Crystal record: TiCoCu (P4/nmm)

This crystal was built from TiCoCu (Cmcm) by relaxing it anew from a structure of space group P4/nmm.

Method
We optimised the atoms and lattice with plane-wave PBEsol in GPAW, keeping the symmetry. We then ran r2SCAN (Quantum ESPRESSO) and mBEEF (VASP) on the result. For comparison we relaxed it with the machine-learned potential MACE-MPA-0.

Computing times, on virtual CPUs of a shared Intel Xeon server
Method | k-points | One run
PBEsol (GPAW) | 12×12×5 | 1.8 min on 8 CPUs
r2SCAN (Quantum ESPRESSO) | 12×12×5 | not given
mBEEF (VASP) | 12×12×5 | not given
RPA@PBEsol (VASP) | n/a | not given
MACE-MPA-0 | n/a | under 1 s on 1 CPU
PBEsol+DMFT (w2dynamics) | 12×12×4 | not given
One run is the wall time to compute the 6-atom cell from scratch, at fixed geometry with those k-points, plus any analysis of its bands, orbitals and charges, which differs between methods. The RPA's time for a cell covers about twenty starts of its program, on the primitive cell and several k-meshes, which count as one run. DMFT's k-points and times are for primitive cells, which can have fewer atoms, and one run covers its bands and all the iterations of its loop.

mBEEF is a meta-GGA that was fitted to molecules, solids and adsorption together. The density of states is a broadened average over interpolated bands, and can be 20% or more from the value at the Fermi level itself. Bulk TiCoCu (P4/nmm) was computed with parallel spins. At its relaxed geometry under PBEsol, one antiparallel start ends within 15 meV per magnetic atom, so the true order is left open.

Properties
Property | Method and value
Formation energy (eV/atom) | PBEsol gives −0.209, MACE-MPA-0 gives −0.220
Spin moment per atom (μB) | PBEsol gives 0.16, r2SCAN gives 0.29, mBEEF gives 0.30
Volume per atom (Å³) | PBEsol gives 12.41, MACE-MPA-0 gives 13.06
Bulk modulus (GPa) | MACE-MPA-0 gives 149
Density of states at E_F (states/eV per atom) | PBEsol gives 0.78, r2SCAN gives 0.51, mBEEF gives 0.46

It has no band gap in PBEsol, and the states at the Fermi level are mainly Co d and Ti d. Dynamical mean-field theory (PBEsol+DMFT in w2dynamics; U = 7.3 eV and J = 0.88 eV on Co d; U = 3.7 eV and J = 0.57 eV on Ti d) describes the paramagnet at 600 K. Such results depend on U and J. The paramagnet is a Fermi liquid. It has a mass enhancement of 1.5 and no large unscreened d moment.

Stability
At 0 K, MACE-MPA-0 finds no imaginary vibration in a supercell of 24 atoms. In PBEsol another structure, of space group Cmcm, lies 75 meV/atom lower. The RPA's numerical error is about 5 meV per atom in a crystal with a clear gap and 15 in one without (40 in a magnetic metal), or at times three times that, so it doesn't resolve smaller differences. Its formation energies count from magnetic elements whose own energies can be 0.1 to 0.2 eV per atom off. In RPA@PBEsol (VASP), at the PBEsol geometry and so with some strain energy, this crystal's formation energy from the elements is −0.153 eV/atom, and another structure, of space group Cmcm, lies 62 meV/atom lower.

Structure
The crystal is tetragonal (P4/nmm). Its primitive cell in POSCAR format:
TiCoCu
1.0
3.0559 0 0
0 3.0559 0
0 0 7.974
Ti Co Cu
2 2 2
Direct
0.5 0 0.2332
0 0.5 0.7668
0.5 0 0.9068
0 0.5 0.0932
0.5 0 0.5779
0 0.5 0.4221